Relaxed structures: CaCu3Ti4O12

The amount of Fe in CaCu3Ti4O12 was varied, by putting it in place of one Ti atom in cells of 40 and 20 atoms. In each cell the atoms and the lattice relaxed.

Fe substituting for Ti in CaCu3Ti4O12 (Im-3), 12.5% Fe, spin-polarized, relaxed in PBE (Quantum ESPRESSO):
{"group": "R-3", "cell": {"a": 10.507, "c": 12.816}, "sites": [["Ca", "6c", 0, 0, 0.2539], ["Cu", "18f", 0.0025, 0.5015, 0.2487], ["Fe", "3b", 0, 0, 0.5], ["O", "18f", 0.0167, 0.86, 0.4133], ["O", "18f", 0.0169, 0.8567, 0.9097], ["O", "18f", 0.0416, 0.7805, 0.7074], ["O", "18f", 0.0416, 0.7812, 0.2089], ["Ti", "3a", 0, 0, 0], ["Ti", "9d", 0, 0.5, 0.5], ["Ti", "9e", 0, 0.5, 0]]}
